Relaxed structures: ScF3

One point defect at a time was put into ScF3: F interstitial; H interstitial. The perfect cell has 32 atoms. Its lattice was held, and the atoms relaxed.

A neutral F interstitial in ScF3 (R-3c), 32-atom cell, spin-polarized, relaxed in PBEsol (Quantum ESPRESSO):
33
Lattice="5.6757 -3.2769 4.6409 -5.6757 -3.2769 4.6409 0 -6.5537 -4.6409" pbc="T T T"
F 1.372 -7.395 -3.443
F -1.359 -4.902 -1.661
F 2.836 -6.558 -1.151
F -1.367 -3.356 -0.57
Sc -2.839 -4.92 0.003
Sc 2.839 -4.921 0.005
F -1.45 -10.621 1.143
F 1.383 -5.702 1.14
F 1.406 -10.644 1.167
F -0.002 -8.183 1.151
F 4.185 -5.783 1.236
F -1.422 -5.727 1.164
Sc -5.669 -6.555 2.318
Sc 0.006 -6.556 2.32
Sc 2.833 -1.638 2.317
F 1.508 -7.341 3.415
F -1.376 -2.44 3.435
F -4.258 -7.378 3.474
F -1.375 -7.413 3.506
F -0.01 -4.934 3.497
F -4.223 -2.479 3.507
F 1.441 -2.485 3.488
F 2.679 -9.929 3.6
Sc -0.003 -3.276 4.636
F 0.142 -11.38 5.655
F 1.386 -8.995 5.772
F -2.824 -6.546 5.781
F 4.231 -4.084 5.778
F 2.663 -6.628 5.919
Sc 2.82 -4.923 6.969
F 0.154 -8.093 7.993
F -1.416 -5.734 8.106
Sc 0.012 -6.546 9.266

A neutral H interstitial in ScF3 (R-3c), 32-atom cell, spin-polarized, relaxed in PBEsol (Quantum ESPRESSO):
{"group": "R32", "cell": {"a": 11.351, "c": 13.923}, "sites": [["F", "9d", 0, 0.2546, 0], ["F", "9d", 0, 0.7528, 0], ["F", "9e", 0, 0.2456, 0.5], ["F", "9e", 0, 0.7461, 0.5], ["F", "18f", 0.0792, 0.9127, 0.6665], ["F", "18f", 0.0796, 0.1672, 0.1672], ["H", "3a", 0, 0, 0], ["Sc", "6c", 0, 0, 0.2501], ["Sc", "18f", 0.0001, 0.5001, 0.25]]}
